Computed properties of Sc8RuCu2 (C2/m)

The starting structure is a calculated one from the Open Quantum Materials Database.

Method
r2SCAN: meta-GGA DFT (our DFT code), gave the structure
HSE06: hybrid DFT (our DFT code), at the r2SCAN geometry
PBEsol: plane-wave DFT (our DFT code), relaxed for itself
PET-OMAD-S: machine-learned potential, relaxed for itself

Computing times, on virtual CPUs of a shared AMD EPYC server
Method | k-points | One run
r2SCAN (our DFT code) | 7×7×5 | 2.1 min on 1 CPU
r2SCAN (VASP) | 7×7×5 | not given
PBEsol (our DFT code) | 7×7×5 | 1.7 min on 1 CPU
r2SCAN+SOC (our DFT code) | 7×7×5 | 1.7 min on 4 CPUs
HSE06 (our DFT code) | 7×7×5 | 51 s on 12 CPUs
HSEsol (our DFT code) | 7×7×5 | 81 s on 12 CPUs
PET-OMAD-S | n/a | under 1 s on 1 CPU
One run is the wall time to compute the 11-atom cell from scratch, at fixed geometry with those k-points, plus any analysis of its bands, orbitals and charges, which differs between methods.

HSE06 tends to make a metal's bands too wide and its moments too large, so a GGA is often nearer to measurement. The density of states is a broadened average over interpolated bands, and can be 20% or more from the value at the Fermi level itself.

Structure
The crystal is monoclinic, C2/m (No. 12), with a = 15.826 Å, b = 4.756 Å, c = 6.268 Å, β = 109.5°. Its sites are Sc 4i (0.0956, 0, 0.443), 4i (0.8316, 0, 0.028), 4i (0.6932, 0, 0.304), 4i (0.4695, 0, 0.206); Cu 4i (0.3189, 0, 0.298); Ru 2a (0, 0, 0).

Properties
Property | r2SCAN | HSE06 | PBEsol | PET-OMAD-S
Formation energy (eV/atom) | −0.291 | n/a | −0.248 | −0.251
Volume per atom (Å³) | 20.22 | n/a | 19.56 | 19.53
Bulk modulus (GPa) | n/a | n/a | 81 | 77
Density of states within 0.4 eV of E_F (states/eV per atom) | 0.72 | 0.45 | 0.84 | n/a
Shear modulus (GPa) | n/a | n/a | 35 | 36
Debye temperature from elasticity (K) | n/a | n/a | 342 | 348
Highest phonon at Γ (cm⁻¹) | n/a | n/a | 273 | 267

It has no band gap in r2SCAN, and the states at the Fermi level are mainly Sc d. It has none in HSE06 or HSEsol either.

Stability
At 0 K, PBEsol finds no imaginary vibration at the zone centre.